Crystal record: TlMnGe2O6 (C2/c)

The starting structure is that of NaCrGe2O6 (C2/c), with Cr replaced by Mn, and Na replaced by Tl.

Method
VASP relaxed the atoms and the lattice in PBE+U, with PBE PAW potentials (O, Mn_pv, Ge_d, Tl_d), a 520 eV cutoff, Gaussian smearing of 0.05 eV, U = 3.9 eV on Mn d and 3×3×4 k-points along the computed cell's own vectors. r2SCAN was run once at that geometry, with no U, from the same starting spins. The spins are collinear and spin–orbit coupling is left out, so no moment has an orbital part. An atom's moment is the part within a sphere round it, so the atoms' moments needn't add up to the cell's. In a test, such moments on V to Ni lay typically 0.2 to 0.4 μB from measured ordered moments. In a test, a search of spin orders like the one below ended with antiparallel spins for three in four known antiferromagnets, and with parallel ones for seven in eight ferromagnets.

Computing times, on virtual CPUs of a shared server
Method | k-points | Work | Runs | Total CPU time
PBE+U (VASP) | 3×3×4 | 1 cell of 20 atoms, relaxed | 3 | 44 min
r2SCAN (VASP) | 3×3×4 | 1 cell of 20 atoms, fixed geometry | 1 | 35 min
A total includes any relaxation, mostly from another method's geometry, and further runs for band edges, spin states, other properties or references, whose cells and meshes can differ.

The PBE+U formation energy is against the pure elements, each relaxed by the same method but with no U on Mn. It includes the fitted corrections of Wang et al. (2021) that the Materials Project uses: −0.687 eV for each O and −1.668 eV for each Mn. In a test on known compounds, such values lay typically 0.05 eV per atom from measured enthalpies, and over 0.18 in one case of ten. It doesn't show whether the crystal is stable against other compounds.

Structure
The crystal is monoclinic (C2/c). Its 20-atom cell in JSON:
{"lattice_angstrom": [[5.6357, -4.6657, 0.1608], [5.6357, 4.6657, 0.1608], [-1.7195, 0.0, 5.1947]], "species": ["O", "O", "O", "O", "O", "O", "O", "O", "O", "O", "O", "O", "Mn", "Mn", "Ge", "Ge", "Ge", "Ge", "Tl", "Tl"], "fractional": [[0.3194, 0.3367, 0.414], [0.6633, 0.6806, 0.086], [0.6806, 0.6633, 0.586], [0.3367, 0.3194, 0.914], [0.6104, 0.0662, 0.7003], [0.9338, 0.3896, 0.7997], [0.3896, 0.9338, 0.2997], [0.0662, 0.6104, 0.2003], [0.0338, 0.163, 0.1025], [0.837, 0.9662, 0.3975], [0.9662, 0.837, 0.8975], [0.163, 0.0338, 0.6025], [0.0872, 0.9128, 0.25], [0.9128, 0.0872, 0.75], [0.1554, 0.3618, 0.1046], [0.6382, 0.8446, 0.3954], [0.8446, 0.6382, 0.8954], [0.3618, 0.1554, 0.6046], [0.3308, 0.6692, 0.75], [0.6692, 0.3308, 0.25]]}

Spin moments in μB, in the same order of atoms:
PBE+U: 0.00 0.00 0.00 0.00 0.00 0.00 0.00 0.00 −0.05 −0.05 −0.05 −0.05 3.96 3.96 0.02 0.02 0.02 0.02 0.00 0.00
r2SCAN: 0.00 0.00 0.00 0.00 0.02 0.02 0.02 0.02 −0.01 −0.01 −0.01 −0.01 3.81 3.81 0.02 0.02 0.02 0.02 0.00 0.00

Results
Net spin moment of the 20-atom cell: PBE+U gives 8.00 μB, r2SCAN gives 8.00 μB
Formation energy: PBE+U gives −1.869 eV/atom
Volume: PBE+U gives 13.79 Å³ per atom

In PBE+U the state given has parallel spins, and a gap at the computed k-points. Its spins started with sizes of 5 μB on Mn. The crystal was first relaxed from a start with parallel spins, and one other pattern of signs was then tried at that geometry. The first state is the one given. The other had antiparallel spins that cancel, and lay 12 meV per atom of Mn above it. An order that wasn't tried may lie lower. The relaxation kept the symmetry of the atoms and their starting spins. Any distortions of under 0.02 Å were then averaged out.